Relaxed structures: WMo3Te8

One point defect at a time was put into WMo3Te8: W-on-Mo antisite (site 2 of 2); W-on-Te antisite (site 3 of 4); Te vacancy (site 4 of 4). The perfect cell has 36 atoms. Its lattice was held, and the atoms relaxed.

A neutral W-on-Mo antisite (site 2 of 2) in WMo3Te8 (P-6m2), 36-atom cell, relaxed in rVV10:
{"group": "P-62m", "cell": {"a": 6.232, "c": 28.465}, "sites": [["Mo", "2d", "1/3", "2/3", 0.5], ["Mo", "6i", 0, 0.3333, 0.2501], ["Te", "2e", 0, 0, 0.186], ["Te", "2e", 0, 0, 0.3143], ["Te", "4h", "1/3", "2/3", 0.186], ["Te", "4h", "1/3", "2/3", 0.3142], ["Te", "6i", 0, 0.3333, 0.0643], ["Te", "6i", 0, 0.3336, 0.4358], ["W", "1a", 0, 0, 0], ["W", "1b", 0, 0, 0.5], ["W", "2c", "1/3", "2/3", 0]]}

A neutral W-on-Te antisite (site 3 of 4) in WMo3Te8 (P-6m2), 36-atom cell, relaxed in rVV10:
{"group": "P31m", "cell": {"a": 6.232, "c": 28.465}, "sites": [["Mo", "1a", 0, 0, 0.4992], ["Mo", "2b", "1/3", "2/3", 0.4983], ["Mo", "3c", 0, 0.3129, 0.2546], ["Mo", "3c", 0, 0.3332, 0.7491], ["Te", "1a", 0, 0, 0.1841], ["Te", "1a", 0, 0, 0.685], ["Te", "1a", 0, 0, 0.8133], ["Te", "2b", "1/3", "2/3", 0.1887], ["Te", "2b", "1/3", "2/3", 0.3177], ["Te", "2b", "1/3", "2/3", 0.6851], ["Te", "2b", "1/3", "2/3", 0.8133], ["Te", "3c", 0, 0.3302, 0.4345], ["Te", "3c", 0, 0.3328, 0.9357], ["Te", "3c", 0, 0.3344, 0.0644], ["Te", "3c", 0, 0.3345, 0.5628], ["W", "1a", 0, 0, 0.0002], ["W", "1a", 0, 0, 0.3089], ["W", "2b", "1/3", "2/3", 0.9999]]}

A neutral Te vacancy (site 4 of 4) in WMo3Te8 (P-6m2), 36-atom cell, spin-polarized, relaxed in rVV10:
{"group": "P31m", "cell": {"a": 6.232, "c": 28.465}, "sites": [["Mo", "1a", 0, 0, 0.2496], ["Mo", "1a", 0, 0, 0.754], ["Mo", "2b", "1/3", "2/3", 0.2503], ["Mo", "2b", "1/3", "2/3", 0.7533], ["Mo", "3c", 0, 0.5714, 0.5019], ["Te", "1a", 0, 0, 0.0661], ["Te", "1a", 0, 0, 0.5018], ["Te", "1a", 0, 0, 0.9376], ["Te", "2b", "1/3", "2/3", 0.0661], ["Te", "2b", "1/3", "2/3", 0.4305], ["Te", "2b", "1/3", "2/3", 0.5732], ["Te", "2b", "1/3", "2/3", 0.9376], ["Te", "3c", 0, 0.6658, 0.8176], ["Te", "3c", 0, 0.6658, 0.186], ["Te", "3c", 0, 0.6687, 0.6895], ["Te", "3c", 0, 0.6688, 0.3141], ["W", "3c", 0, 0.6668, 0.0019]]}
